Crystal record: Ta7Mn6Si8 (P2/m)

The starting structure is that of Ta7Ru6B8 (P6/m), with Ru replaced by Mn, and B replaced by Si.

VASP relaxed the atoms and the lattice in PBE, with PBE PAW potentials (Si, Mn_pv, Ta_pv), a 520 eV cutoff, Gaussian smearing of 0.1 eV and 3×3×8 k-points along the computed cell's own vectors. The spins are collinear and spin–orbit coupling is left out, so no moment has an orbital part. An atom's moment is the part within a sphere round it, so the atoms' moments needn't add up to the cell's. In a test, such moments on V to Ni lay typically 0.2 to 0.4 μB from measured ordered moments. In a test, a search of spin orders like the one below ended with antiparallel spins for three in four known antiferromagnets, and with parallel ones for seven in eight ferromagnets.

Computing times, on virtual CPUs of a shared server
Method | k-points | Work | Runs | Total CPU time
PBE (VASP) | 3×3×8 | 1 cell of 21 atoms, relaxed | 6 | 4.1 h
A total includes any relaxation, mostly from another method's geometry, and further runs for band edges, spin states, other properties or references, whose cells and meshes can differ.

The relaxed crystal lies within 0.1 Å of the higher symmetry P6/m. In a test of crystals so near a higher symmetry, about one in twenty had stopped over 1 meV per atom short of its minimum. The PBE formation energy is against the pure elements, each relaxed by the same method, and has no fitted corrections. In a test on known compounds, such values lay typically 0.05 eV per atom from measured enthalpies, and over 0.18 in one case of ten. It doesn't show whether the crystal is stable against other compounds.

Net spin moment of the 21-atom cell: PBE gives 0.00 μB
Formation energy: PBE gives −0.294 eV/atom
Volume: PBE gives 14.21 Å³ per atom

In PBE the state given has antiparallel spins that cancel, and no gap or one of under 0.1 eV. Its spins started with sizes of 4 μB on Mn. The crystal was first relaxed from a start with parallel spins, and two other patterns of signs were then tried at that geometry. The lower lay 20 meV per atom of Mn below the first state, so it was relaxed in its turn and is the one given. The first had parallel spins, with a net moment of 7.41 μB for this cell. An order that wasn't tried may lie lower. The relaxation kept the symmetry of the atoms and their starting spins. Any distortions of under 0.02 Å were then averaged out. The crystal started in the space group P6/m and ended in P2/m. That change may belong to this one state at 0 K, and need not be seen in a sample.

The crystal is monoclinic (P2/m). Its 21-atom cell in extended XYZ format, in Å:
21
Lattice="9.9656 -0.0094 0 -4.9909 8.6514 0 0 0 3.4639" pbc="T T T"
Si -0.008 5.75 0
Si 4.983 2.892 0
Si 5.42 6.368 1.732
Si 1.739 1.517 1.732
Si 7.778 0.741 1.732
Si -0.445 2.274 1.732
Si 3.235 7.125 1.732
Si -2.803 7.901 1.732
Mn 6.04 4.127 1.732
Mn 3.381 3.175 1.732
Mn 5.525 1.351 1.732
Mn -1.066 4.515 1.732
Mn 1.593 5.467 1.732
Mn -0.551 7.291 1.732
Ta 0 0 0
Ta 1.455 7.962 0
Ta -2.646 5.931 0
Ta 1.182 3.377 0
Ta 3.52 0.68 0
Ta 7.621 2.711 0
Ta 3.793 5.265 0

Spin moments in μB, in the same order of atoms:
PBE: 0.01 −0.01 0.00 −0.01 0.02 0.00 0.01 −0.02 1.58 1.70 −1.82 −1.58 −1.70 1.82 0.00 −0.08 0.04 0.02 0.08 −0.04 −0.02